Trigonal In3GaAs2Sb2 from first principles

The starting structure is that of InAs (F-43m), with 1/4 of the In replaced by Ga and 1/2 of the As replaced by Sb in one ordered arrangement.

VASP relaxed the cell in PBE, with PBE PAW potentials (Ga_d, As, In_d, Sb), a 450 eV cutoff, Gaussian smearing of 0.02 eV. A copy was also relaxed with the machine-learned potential PET-OMat-S.

Computing times, on virtual CPUs of a shared server
Method | k-points | One run
PBE (VASP) | 7×7×7 | 4.3 min on 2 CPUs
r2SCAN+D3(BJ) (VASP) | 7×7×7 | 8.1 min on 6 CPUs
PET-OMat-S | n/a | under 1 s on 1 CPU
One run is the wall time to compute the 8-atom cell from scratch, at fixed geometry with those k-points, plus any analysis of its bands, orbitals and charges, which differs between methods.

Property | Method and value
Formation energy (eV/atom) | PBE gives −0.173, PET-OMat-S gives −0.165
Volume per atom (Å³) | PBE gives 31.43, PET-OMat-S gives 31.46
Bulk modulus (GPa) | PET-OMat-S gives 43
Shear modulus (GPa) | PET-OMat-S gives 22
Highest TO phonon at Γ (cm⁻¹) | PET-OMat-S gives 203

It has no band gap in PBE.

At 0 K, local-orbital vdW-DF-cx in the program SIESTA finds no imaginary vibration at the zone centre.

The crystal is trigonal, R3m (No. 160, hexagonal axes), with a = 4.462 Å, c = 43.757 Å. Its sites are Ga 3a (0, 0, 0.5626); As 3a (0, 0, 0.0012), 3a (0, 0, 0.7486); In 3a (0, 0, 0.3150), 3a (0, 0, 0.8097), 3a (0, 0, 0.0625); Sb 3a (0, 0, 0.2491), 3a (0, 0, 0.5013). Ga has 4 Sb at 2.69 to 2.72 Å.